Relaxed structures: NiPtCd2Al8

Biaxial strain was applied to NiPtCd2Al8 in the (001) plane. Positive strain is tensile. Indices refer to the conventional cell of the ordered crystal (P2/m). On the hexagonal axes of the simpler crystal in which Ni and Pt aren't told apart, (001) is of the type {0001}. The atoms and the rest of the lattice relaxed, so that the only stress is the imposed one.

NiPtCd2Al8 (P2/m), -0.75% biaxial strain in the (001) plane, relaxed in PBEsol (VASP):
{"group": "P2/m", "cell": {"a": 7.251, "b": 4.15, "c": 7.552, "beta": 109.09}, "sites": [["Al", "2m", 0.1242, 0, 0.3981], ["Al", "2m", 0.3846, 0, 0.1553], ["Al", "2n", 0.1108, 0.5, 0.8288], ["Al", "2n", 0.3576, 0.5, 0.6024], ["Cd", "1a", 0, 0, 0], ["Cd", "1e", 0.5, 0.5, 0], ["Ni", "1f", 0, 0.5, 0.5], ["Pt", "1g", 0.5, 0, 0.5]]}

NiPtCd2Al8 (P2/m), +0.75% biaxial strain in the (001) plane, relaxed in PBEsol (VASP):
{"group": "P2/m", "cell": {"a": 7.361, "b": 4.212, "c": 7.462, "beta": 109.46}, "sites": [["Al", "2m", 0.126, 0, 0.4012], ["Al", "2m", 0.3827, 0, 0.1504], ["Al", "2n", 0.1126, 0.5, 0.8327], ["Al", "2n", 0.3562, 0.5, 0.5979], ["Cd", "1a", 0, 0, 0], ["Cd", "1e", 0.5, 0.5, 0], ["Ni", "1f", 0, 0.5, 0.5], ["Pt", "1g", 0.5, 0, 0.5]]}

NiPtCd2Al8 (P2/m), +1.5% biaxial strain in the (001) plane, relaxed in PBEsol (VASP):
{"group": "P2/m", "cell": {"a": 7.416, "b": 4.244, "c": 7.426, "beta": 109.76}, "sites": [["Al", "2m", 0.1269, 0, 0.4033], ["Al", "2m", 0.3821, 0, 0.1479], ["Al", "2n", 0.1136, 0.5, 0.8346], ["Al", "2n", 0.3559, 0.5, 0.5957], ["Cd", "1a", 0, 0, 0], ["Cd", "1e", 0.5, 0.5, 0], ["Ni", "1f", 0, 0.5, 0.5], ["Pt", "1g", 0.5, 0, 0.5]]}

NiPtCd2Al8 (P2/m), +1.5% biaxial strain in the (001) plane, other dimensions held, relaxed in PBEsol (VASP):
{"group": "P2/m", "cell": {"a": 7.416, "b": 4.244, "c": 7.522, "beta": 109.51}, "sites": [["Al", "2m", 0.1266, 0, 0.4022], ["Al", "2m", 0.3833, 0, 0.1518], ["Al", "2n", 0.1124, 0.5, 0.8313], ["Al", "2n", 0.3563, 0.5, 0.5965], ["Cd", "1a", 0, 0, 0], ["Cd", "1e", 0.5, 0.5, 0], ["Ni", "1f", 0, 0.5, 0.5], ["Pt", "1g", 0.5, 0, 0.5]]}
